Relaxed structures: AgCl

In strained AgCl, one Cl atom in 16 was replaced by O or S. All runs used one cell of 32 atoms, in which the atoms and the lattice normal to the strained plane relaxed.

AgCl (R-3m), under +2.4% of biaxial strain in the (111) plane, relaxed in PBEsol (Quantum ESPRESSO):
{"group": "R-3m", "cell": {"a": 3.942, "c": 9.049}, "sites": [["Ag", "3a", 0, 0, 0], ["Cl", "3b", 0, 0, 0.5]]}

AgCl (R-3m), under +2.4% of biaxial strain in the (111) plane, relaxed in PBE+D3(BJ) (SIESTA):
{"group": "R-3m", "cell": {"a": 3.942, "c": 9.401}, "sites": [["Ag", "3a", 0, 0, 0], ["Cl", "3b", 0, 0, 0.5]]}

O substituting for Cl in AgCl (R-3m), under +2.4% of biaxial strain in the (111) plane, 1 in 16, relaxed in PBEsol (Quantum ESPRESSO):
32
Lattice="-0.131 -0.0795 8.9169 -0.0437 9.0781 2.8971 -7.9284 -4.5788 3.1173" pbc="T T T"
Ag -0.007 -0.004 0.043
Cl -1.996 0.999 1.643
Cl -0.099 4.159 1.615
Ag -1.916 5.672 2.936
Ag -2.055 -1.187 3.157
Cl -5.815 -3.359 4.432
Cl -0.178 6.849 4.542
Cl -3.923 0.061 4.632
Cl -2.18 3.417 4.566
Ag -1.522 0.74 5.228
Ag -6.154 1.069 5.939
Ag -4.101 4.41 5.928
Ag -0.109 4.41 5.918
Ag -4.015 -2.321 6.077
Ag -7.883 -2.523 6.226
Cl -0.373 2.067 7.356
Cl -2.125 -1.231 7.524
Cl -5.986 -1.041 7.537
Cl -1.95 5.646 7.53
Cl -4.421 2.332 7.631
Ag -0.163 7.386 8.126
Ag -2.192 3.21 8.839
Ag -4.017 0.003 8.954
Ag -5.954 -3.442 9.051
Ag -6.166 3.509 9.124
Cl -3.934 4.408 10.435
Cl -4.166 -2.41 10.454
O -7.385 4.835 10.473
Cl -6.101 0.898 10.583
Ag -6.2 -1.262 11.946
Ag -4.206 2.195 11.936
Cl -6.366 3.139 13.372

O substituting for Cl in AgCl (R-3m), under +2.4% of biaxial strain in the (111) plane, 1 in 16, relaxed in PBE+D3(BJ) (SIESTA):
32
Lattice="-0.0636 -0.0344 9.2158 -0.0218 9.0927 3.0384 -7.9049 -4.563 3.1424" pbc="T T T"
Ag -0.01 -0.003 0.058
Cl -1.997 1.014 1.698
Cl -0.057 4.241 1.652
Ag -1.904 5.715 3.038
Cl -2.085 3.397 4.673
Cl -0.144 6.856 4.738
Cl -3.972 0.035 4.751
Ag -1.526 0.794 5.535
Ag -4.009 4.467 6.101
Ag -0.077 4.466 6.146
Ag -4.026 -2.321 6.249
Ag -6.108 1.138 6.158
Ag -7.838 -2.492 6.34
Ag -2.021 7.938 6.337
Cl -5.857 5.723 7.55
Cl -0.245 2.135 7.611
Cl -2 -1.153 7.668
Cl -5.929 -1.041 7.755
Cl -4.282 2.357 7.832
Cl -1.989 5.643 7.793
Ag -0.098 7.373 8.573
Ag -3.929 0.02 9.217
Ag -2.092 3.236 9.194
Ag -6.097 3.552 9.379
Cl -4.071 -2.347 10.728
O -7.393 4.838 10.731
Cl -6.034 1.026 10.846
Cl -3.889 4.474 10.799
Ag -6.061 -1.173 12.279
Ag -4.099 2.235 12.326
Ag -5.987 5.65 12.283
Cl -6.206 3.253 13.792

S substituting for Cl in AgCl (R-3m), under +2.4% of biaxial strain in the (111) plane, 1 in 16, relaxed in PBEsol (Quantum ESPRESSO):
{"group": "R3m", "cell": {"a": 15.77, "c": 9.073}, "sites": [["Ag", "3a", 0, 0, 0.0582], ["Ag", "9b", 0.0617, 0.1234, 0.6392], ["Ag", "9b", 0.1635, 0.0818, 0.3188], ["Ag", "9b", 0.1706, 0.3412, 0.3518], ["Ag", "18c", 0.0021, 0.2566, 0.9954], ["Cl", "9b", 0.0959, 0.1917, 0.1531], ["Cl", "9b", 0.1576, 0.0788, 0.8487], ["Cl", "9b", 0.1738, 0.3476, 0.844], ["Cl", "18c", 0.0058, 0.2482, 0.5227], ["S", "3a", 0, 0, 0.4241]]}

S substituting for Cl in AgCl (R-3m), under +2.4% of biaxial strain in the (111) plane, 1 in 16, relaxed in PBE+D3(BJ) (SIESTA):
{"group": "R3m", "cell": {"a": 15.77, "c": 9.255}, "sites": [["Ag", "3a", 0, 0, 0.9325], ["Ag", "9b", 0.0092, 0.5046, 0.9704], ["Ag", "9b", 0.0838, 0.1676, 0.6869], ["Ag", "9b", 0.1284, 0.0642, 0.3579], ["Ag", "18c", 0.0785, 0.4082, 0.676], ["Cl", "9b", 0.0041, 0.502, 0.5081], ["Cl", "9b", 0.0773, 0.1545, 0.1446], ["Cl", "9b", 0.1928, 0.0964, 0.8391], ["Cl", "18c", 0.0012, 0.2443, 0.4863], ["S", "3a", 0, 0, 0.5704]]}
